Relaxed structures: ZrTiS3Se

In ZrTiS3Se, one S atom in 12 (site 3 of 3) was replaced by P, As or Sb. All runs used one cell of 24 atoms, in which the atoms and the lattice relaxed.

P substituting for S (site 3 of 3) in ZrTiS3Se (P3m1), 1 in 12, spin-polarized, relaxed in PBE+D3(BJ) (VASP):
{"group": "P3m1", "cell": {"a": 7.068, "c": 11.309}, "sites": [["P", "1a", 0, 0, 0.1311], ["S", "1a", 0, 0, 0.6305], ["S", "1c", "2/3", "1/3", 0.3638], ["S", "3d", 0.0016, 0.5008, 0.1264], ["S", "3d", 0.0022, 0.5011, 0.6294], ["S", "3d", 0.1651, 0.3302, 0.3622], ["Se", "1c", "2/3", "1/3", 0.8718], ["Se", "3d", 0.1669, 0.3338, 0.8718], ["Ti", "1b", "1/3", "2/3", 0.0138], ["Ti", "3d", 0.33, 0.165, 0.0117], ["Zr", "1b", "1/3", "2/3", 0.4935], ["Zr", "3d", 0.3334, 0.1667, 0.4971]]}

As substituting for S (site 3 of 3) in ZrTiS3Se (P3m1), 1 in 12, spin-polarized, relaxed in PBE+D3(BJ) (VASP):
{"group": "P3m1", "cell": {"a": 7.075, "c": 11.35}, "sites": [["As", "1a", 0, 0, 0.1409], ["S", "1a", 0, 0, 0.6308], ["S", "1c", "2/3", "1/3", 0.3653], ["S", "3d", 0.0014, 0.5007, 0.1252], ["S", "3d", 0.0035, 0.5018, 0.6292], ["S", "3d", 0.1644, 0.3288, 0.3631], ["Se", "1c", "2/3", "1/3", 0.8694], ["Se", "3d", 0.1665, 0.3331, 0.8718], ["Ti", "1b", "1/3", "2/3", 0.0127], ["Ti", "3d", 0.3357, 0.1678, 0.0087], ["Zr", "1b", "1/3", "2/3", 0.4925], ["Zr", "3d", 0.3337, 0.1668, 0.4983]]}

Sb substituting for S (site 3 of 3) in ZrTiS3Se (P3m1), 1 in 12, spin-polarized, relaxed in PBE+D3(BJ) (VASP):
{"group": "P3m1", "cell": {"a": 7.069, "c": 11.482}, "sites": [["S", "1a", 0, 0, 0.6322], ["S", "1c", "2/3", "1/3", 0.3689], ["S", "3d", 0.0005, 0.5002, 0.1223], ["S", "3d", 0.0064, 0.5032, 0.6295], ["S", "3d", 0.1628, 0.3256, 0.3651], ["Sb", "1a", 0, 0, 0.1603], ["Se", "1c", "2/3", "1/3", 0.8634], ["Se", "3d", 0.1661, 0.3322, 0.8714], ["Ti", "1b", "1/3", "2/3", 0.0109], ["Ti", "3d", 0.3455, 0.1727, 0.001], ["Zr", "1b", "1/3", "2/3", 0.4914], ["Zr", "3d", 0.3342, 0.1671, 0.5016]]}
